Trigonal Cs3BiSbI9 from first principles

Cs3BiSbI9 was built from Cs3BiSbBr9 (P3m1; itself made from Cs3Sb2Br9 by substitution) by replacing Br by I.

Method
PBE: plane-wave DFT (VASP), gave the structure
HSE06@PBE: hybrid DFT (GPAW), at the PBE geometry
PET-OMat-S: machine-learned potential, relaxed for itself

Computing times, on virtual CPUs of a shared server
Method | k-points | One run
PBE (VASP) | 4×4×3 | not given
r2SCAN (VASP) | 4×4×3 | not given
HSE06@PBE (GPAW) | 2×2×2 | 2.3 min on 6 CPUs
PET-OMat-S | n/a | under 1 s on 1 CPU
One run is the wall time to compute the 14-atom cell from scratch, at fixed geometry with those k-points, plus any analysis of its bands, orbitals and charges, which differs between methods.

Spin-orbit coupling is left out of the properties listed below, though the crystal holds Bi and I. The formation energy's elemental references include the I2 molecule.

Properties
Method | Band gap (eV) | Formation energy (eV/atom) | Volume per atom (Å³) | Harmonic-mean electron mass (m_e)
PBE | 1.79 | −1.067 | 50.33 | 0.316
HSE06@PBE | 2.31 | n/a | n/a | n/a
PET-OMat-S | n/a | −1.069 | 50.53 | n/a

In PBE the gap is nearly direct; the valence edge is mainly I p; the conduction edge is mainly Bi p, Sb p and I p. Local-orbital PBEsol in the program SIESTA disagrees on the volume per atom, giving 45.80 Å³.

Stability
At 0 K, PET-OMat-S finds a vibration that is very soft or unstable.

Structure
data_Cs3BiSbI9
_symmetry_space_group_name_H-M 'P3m1'
_symmetry_Int_Tables_number 156
_cell_length_a 8.715
_cell_length_b 8.715
_cell_length_c 10.712
_cell_angle_alpha 90
_cell_angle_beta 90
_cell_angle_gamma 120
loop_
_atom_site_label
_atom_site_fract_x
_atom_site_fract_y
_atom_site_fract_z
I1 0.3335 0.1667 0.6645
I2 0.0096 0.5048 0.3343
I3 0.1672 0.3344 0.0017
Sb1 0.3333 0.6667 0.1886
Cs1 0.3333 0.6667 0.6753
Cs2 0 0 0.3313
Cs3 0.6667 0.3333 0.9875
Bi1 0 0 0.8159